Relaxed structures: GaAl5N6

A uniaxial stress strained GaAl5N6 along [0001]. Positive strain is tensile. Indices refer to the conventional cell of the ordered crystal (P3m1). On the cubic axes of the simpler crystal in which Al and Ga aren't told apart, [0001] is of the type <111>. The atoms and the rest of the lattice relaxed, so that the only stress is the imposed one.

GaAl5N6 (P3m1), relaxed in PBEsol+D3(BJ) (Quantum ESPRESSO):
{"group": "P3m1", "cell": {"a": 3.093, "c": 15.155}, "sites": [["Al", "1a", 0, 0, 0.5011], ["Al", "1a", 0, 0, 0.9975], ["Al", "1b", "1/3", "2/3", 0.6667], ["Al", "1c", "2/3", "1/3", 0.3355], ["Al", "1c", "2/3", "1/3", 0.8322], ["Ga", "1b", "1/3", "2/3", 0.167], ["N", "1a", 0, 0, 0.1213], ["N", "1a", 0, 0, 0.6256], ["N", "1b", "1/3", "2/3", 0.2953], ["N", "1b", "1/3", "2/3", 0.7911], ["N", "1c", "2/3", "1/3", 0.46], ["N", "1c", "2/3", "1/3", 0.9567]]}

GaAl5N6 (P3m1), -1% uniaxial strain along [0001], relaxed in r2SCAN (VASP):
{"group": "P3m1", "cell": {"a": 3.109, "c": 15.06}, "sites": [["Al", "1a", 0, 0, 0.501], ["Al", "1a", 0, 0, 0.9971], ["Al", "1b", "1/3", "2/3", 0.6664], ["Al", "1c", "2/3", "1/3", 0.3354], ["Al", "1c", "2/3", "1/3", 0.8319], ["Ga", "1b", "1/3", "2/3", 0.1666], ["N", "1a", 0, 0, 0.1212], ["N", "1a", 0, 0, 0.6259], ["N", "1b", "1/3", "2/3", 0.296], ["N", "1b", "1/3", "2/3", 0.7913], ["N", "1c", "2/3", "1/3", 0.4604], ["N", "1c", "2/3", "1/3", 0.9569]]}

GaAl5N6 (P3m1), -1% uniaxial strain along [0001], relaxed in PBEsol (VASP):
{"group": "P3m1", "cell": {"a": 3.115, "c": 15.081}, "sites": [["Al", "1a", 0, 0, 0.5007], ["Al", "1a", 0, 0, 0.9974], ["Al", "1b", "1/3", "2/3", 0.6664], ["Al", "1c", "2/3", "1/3", 0.335], ["Al", "1c", "2/3", "1/3", 0.832], ["Ga", "1b", "1/3", "2/3", 0.1666], ["N", "1a", 0, 0, 0.1218], ["N", "1a", 0, 0, 0.6258], ["N", "1b", "1/3", "2/3", 0.2955], ["N", "1b", "1/3", "2/3", 0.7915], ["N", "1c", "2/3", "1/3", 0.4602], ["N", "1c", "2/3", "1/3", 0.9571]]}

GaAl5N6 (P3m1), -2% uniaxial strain along [0001], relaxed in r2SCAN (VASP):
{"group": "P3m1", "cell": {"a": 3.114, "c": 14.908}, "sites": [["Al", "1a", 0, 0, 0.5006], ["Al", "1a", 0, 0, 0.9968], ["Al", "1b", "1/3", "2/3", 0.6661], ["Al", "1c", "2/3", "1/3", 0.3351], ["Al", "1c", "2/3", "1/3", 0.8317], ["Ga", "1b", "1/3", "2/3", 0.1662], ["N", "1a", 0, 0, 0.1215], ["N", "1a", 0, 0, 0.6262], ["N", "1b", "1/3", "2/3", 0.2963], ["N", "1b", "1/3", "2/3", 0.7916], ["N", "1c", "2/3", "1/3", 0.4607], ["N", "1c", "2/3", "1/3", 0.9572]]}

GaAl5N6 (P3m1), -2% uniaxial strain along [0001], relaxed in PBEsol (VASP):
{"group": "P3m1", "cell": {"a": 3.12, "c": 14.929}, "sites": [["Al", "1a", 0, 0, 0.5004], ["Al", "1a", 0, 0, 0.997], ["Al", "1b", "1/3", "2/3", 0.6661], ["Al", "1c", "2/3", "1/3", 0.3347], ["Al", "1c", "2/3", "1/3", 0.8317], ["Ga", "1b", "1/3", "2/3", 0.1662], ["N", "1a", 0, 0, 0.1221], ["N", "1a", 0, 0, 0.6261], ["N", "1b", "1/3", "2/3", 0.2958], ["N", "1b", "1/3", "2/3", 0.7918], ["N", "1c", "2/3", "1/3", 0.4605], ["N", "1c", "2/3", "1/3", 0.9575]]}

GaAl5N6 (P3m1), -3% uniaxial strain along [0001], relaxed in r2SCAN (VASP):
{"group": "P3m1", "cell": {"a": 3.12, "c": 14.756}, "sites": [["Al", "1a", 0, 0, 0.5003], ["Al", "1a", 0, 0, 0.9964], ["Al", "1b", "1/3", "2/3", 0.6658], ["Al", "1c", "2/3", "1/3", 0.3348], ["Al", "1c", "2/3", "1/3", 0.8314], ["Ga", "1b", "1/3", "2/3", 0.1658], ["N", "1a", 0, 0, 0.1219], ["N", "1a", 0, 0, 0.6265], ["N", "1b", "1/3", "2/3", 0.2966], ["N", "1b", "1/3", "2/3", 0.792], ["N", "1c", "2/3", "1/3", 0.461], ["N", "1c", "2/3", "1/3", 0.9575]]}

GaAl5N6 (P3m1), -3% uniaxial strain along [0001], relaxed in PBEsol (VASP):
{"group": "P3m1", "cell": {"a": 3.126, "c": 14.776}, "sites": [["Al", "1a", 0, 0, 0.5001], ["Al", "1a", 0, 0, 0.9967], ["Al", "1b", "1/3", "2/3", 0.6657], ["Al", "1c", "2/3", "1/3", 0.3344], ["Al", "1c", "2/3", "1/3", 0.8314], ["Ga", "1b", "1/3", "2/3", 0.1658], ["N", "1a", 0, 0, 0.1225], ["N", "1a", 0, 0, 0.6265], ["N", "1b", "1/3", "2/3", 0.2961], ["N", "1b", "1/3", "2/3", 0.7922], ["N", "1c", "2/3", "1/3", 0.4608], ["N", "1c", "2/3", "1/3", 0.9579]]}

GaAl5N6 (P3m1), -3% uniaxial strain along [0001], relaxed in PBEsol+D3(BJ) (Quantum ESPRESSO):
{"group": "P3m1", "cell": {"a": 3.11, "c": 14.7}, "sites": [["Al", "1a", 0, 0, 0.5001], ["Al", "1a", 0, 0, 0.9965], ["Al", "1b", "1/3", "2/3", 0.6657], ["Al", "1c", "2/3", "1/3", 0.3344], ["Al", "1c", "2/3", "1/3", 0.8313], ["Ga", "1b", "1/3", "2/3", 0.1658], ["N", "1a", 0, 0, 0.1224], ["N", "1a", 0, 0, 0.6266], ["N", "1b", "1/3", "2/3", 0.2963], ["N", "1b", "1/3", "2/3", 0.7922], ["N", "1c", "2/3", "1/3", 0.461], ["N", "1c", "2/3", "1/3", 0.9578]]}

GaAl5N6 (P3m1), -3% uniaxial strain along [0001], other dimensions held, relaxed in r2SCAN (VASP):
{"group": "P3m1", "cell": {"a": 3.104, "c": 14.756}, "sites": [["Al", "1a", 0, 0, 0.5004], ["Al", "1a", 0, 0, 0.9965], ["Al", "1b", "1/3", "2/3", 0.6659], ["Al", "1c", "2/3", "1/3", 0.3349], ["Al", "1c", "2/3", "1/3", 0.8314], ["Ga", "1b", "1/3", "2/3", 0.166], ["N", "1a", 0, 0, 0.1217], ["N", "1a", 0, 0, 0.6264], ["N", "1b", "1/3", "2/3", 0.2965], ["N", "1b", "1/3", "2/3", 0.7919], ["N", "1c", "2/3", "1/3", 0.4609], ["N", "1c", "2/3", "1/3", 0.9574]]}

GaAl5N6 (P3m1), -3% uniaxial strain along [0001], other dimensions held, relaxed in PBEsol (VASP):
{"group": "P3m1", "cell": {"a": 3.11, "c": 14.776}, "sites": [["Al", "1a", 0, 0, 0.5002], ["Al", "1a", 0, 0, 0.9968], ["Al", "1b", "1/3", "2/3", 0.6659], ["Al", "1c", "2/3", "1/3", 0.3345], ["Al", "1c", "2/3", "1/3", 0.8315], ["Ga", "1b", "1/3", "2/3", 0.166], ["N", "1a", 0, 0, 0.1223], ["N", "1a", 0, 0, 0.6264], ["N", "1b", "1/3", "2/3", 0.296], ["N", "1b", "1/3", "2/3", 0.792], ["N", "1c", "2/3", "1/3", 0.4607], ["N", "1c", "2/3", "1/3", 0.9577]]}
